Relaxed structures: TaNbAs4

In TaNbAs4, a fraction x of the Ta atoms was replaced by Mo. Every composition used one cell of 12 atoms with 2 of these sites, and the atoms and the lattice relaxed.

TaNbAs4 (P2/m), relaxed in r2SCAN (VASP):
{"group": "P2/m", "cell": {"a": 7.819, "b": 3.417, "c": 8.746, "beta": 111.37}, "sites": [["As", "2m", 0.1125, 0, 0.1399], ["As", "2m", 0.2003, 0, 0.5951], ["As", "2n", 0.2998, 0.5, 0.9054], ["As", "2n", 0.3884, 0.5, 0.3594], ["Nb", "2n", 0.0396, 0.5, 0.3425], ["Ta", "2m", 0.4615, 0, 0.1571]]}

TaNbAs4 (P2/m), relaxed in PBEsol (GPAW):
{"group": "P2/m", "cell": {"a": 7.764, "b": 3.368, "c": 8.717, "beta": 111.26}, "sites": [["As", "2m", 0.1131, 0, 0.1408], ["As", "2m", 0.203, 0, 0.5946], ["As", "2n", 0.2965, 0.5, 0.9053], ["As", "2n", 0.3869, 0.5, 0.3591], ["Nb", "2n", 0.0389, 0.5, 0.3431], ["Ta", "2m", 0.4619, 0, 0.1567]]}

TaNb2MoAs8 (Pm), relaxed in PBEsol (GPAW):
{"group": "Pm", "cell": {"a": 7.729, "b": 3.349, "c": 8.689, "beta": 111.53}, "sites": [["As", "1a", 0.114, 0, 0.142], ["As", "1a", 0.2046, 0, 0.5976], ["As", "1a", 0.7964, 0, 0.4041], ["As", "1a", 0.8835, 0, 0.858], ["As", "1b", 0.2978, 0.5, 0.9025], ["As", "1b", 0.3877, 0.5, 0.3589], ["As", "1b", 0.6117, 0.5, 0.6472], ["As", "1b", 0.7039, 0.5, 0.0906], ["Mo", "1a", 0.5393, 0, 0.8439], ["Nb", "1b", 0.0406, 0.5, 0.3429], ["Nb", "1b", 0.9593, 0.5, 0.6571], ["Ta", "1a", 0.4612, 0, 0.1552]]}
